Relaxed structures: GeCrTe3

In a sheet of GeCrTe3, one Cr atom in 6 was replaced by Sc, V or Fe. All runs used one cell of 30 atoms, in which the atoms and the in-plane lattice relaxed.

Sc substituting for Cr in a sheet of GeCrTe3, 1 in 6, spin-polarized, relaxed in PBE (GPAW):
30
Lattice="0 11.9968 0 -10.3895 -5.9984 0 0 0 16.4001" pbc="T T F"
Te -9.211 -3.794 6.346
Te -5.606 -2.123 6.346
Te -5.962 5.917 6.346
Te -9.502 -0.004 6.489
Te -2.607 -0.029 6.5
Te -5.648 2.273 6.5
Te -9.098 3.77 6.489
Te -2.134 3.755 6.5
Te -2.179 8.232 6.489
Ge -6.927 0.033 6.993
Ge -0.028 -0.017 6.993
Ge -3.434 5.982 6.993
Sc -6.926 -3.999 8.2
Cr -10.346 -2.024 8.2
Cr -3.506 -2.024 8.2
Cr -3.463 1.999 8.201
Cr -6.926 4.049 8.2
Cr 0 7.998 8.199
Ge -6.926 0.033 9.407
Ge -0.029 -0.016 9.407
Ge -3.435 5.981 9.407
Te -4.35 -0.004 9.911
Te -1.284 2.233 9.911
Te -8.205 2.273 9.9
Te -4.755 3.77 9.911
Te -0.856 5.969 9.9
Te -1.329 9.753 9.9
Te -8.246 -2.123 10.054
Te -7.891 5.917 10.054
Te -4.642 8.203 10.054

V substituting for Cr in a sheet of GeCrTe3, 1 in 6, spin-polarized, relaxed in PBE (GPAW):
30
Lattice="0 11.9658 0 -10.3627 -5.9829 0 0 0 16.4001" pbc="T T F"
Te -9.097 -3.758 6.471
Te -5.614 -2.208 6.471
Te -9.485 0.002 6.484
Te -2.581 -0.005 6.478
Te -5.623 2.238 6.478
Te -9.076 3.75 6.484
Te -2.159 3.75 6.478
Te -6.014 5.966 6.471
Te -2.164 8.213 6.484
Ge -6.91 0.01 6.992
Ge -3.444 5.979 6.992
Ge -0.008 11.959 6.992
V -6.908 -3.989 8.2
Cr -10.36 -1.996 8.2
Cr -3.457 -1.996 8.2
Cr -3.454 1.994 8.195
Cr -6.908 3.991 8.2
Cr 0 7.977 8.206
Ge -6.907 0.01 9.408
Ge -0.01 -0.004 9.408
Ge -3.446 5.976 9.408
Te -8.203 -2.208 9.929
Te -4.332 0.002 9.917
Te -8.194 2.238 9.922
Te -1.29 2.23 9.917
Te -4.741 3.75 9.917
Te -7.803 5.966 9.929
Te -0.873 5.978 9.922
Te -4.72 8.208 9.929
Te -1.295 9.733 9.922

Fe substituting for Cr in a sheet of GeCrTe3, 1 in 6, spin-polarized, relaxed in PBE (GPAW):
30
Lattice="0 11.913 0 -10.317 -5.9565 0 0 0 16.4001" pbc="T T F"
Te -9.448 -0.002 6.475
Te -2.57 0.007 6.474
Te -5.586 2.222 6.474
Te -9.03 3.732 6.475
Te -2.16 3.727 6.474
Te -2.156 8.184 6.475
Te -8.969 -3.727 6.556
Te -5.622 -2.282 6.556
Te -6.044 6.01 6.556
Ge -10.312 -5.952 6.992
Ge -6.877 -0.006 6.992
Ge -3.445 5.959 6.992
Fe -6.878 -3.971 8.2
Cr -3.432 -1.982 8.2
Cr -3.439 1.986 8.204
Cr -6.878 3.963 8.2
Cr -0.007 3.975 8.2
Cr 0 7.942 8.196
Ge -6.879 -0.006 9.409
Ge -10.311 5.959 9.409
Ge -3.444 5.961 9.409
Te -8.134 -2.282 9.844
Te -7.712 6.01 9.844
Te -4.787 8.186 9.844
Te -4.308 -0.002 9.925
Te -8.17 2.222 9.926
Te -1.283 2.227 9.925
Te -4.726 3.732 9.925
Te -0.869 5.964 9.926
Te -1.279 9.683 9.926
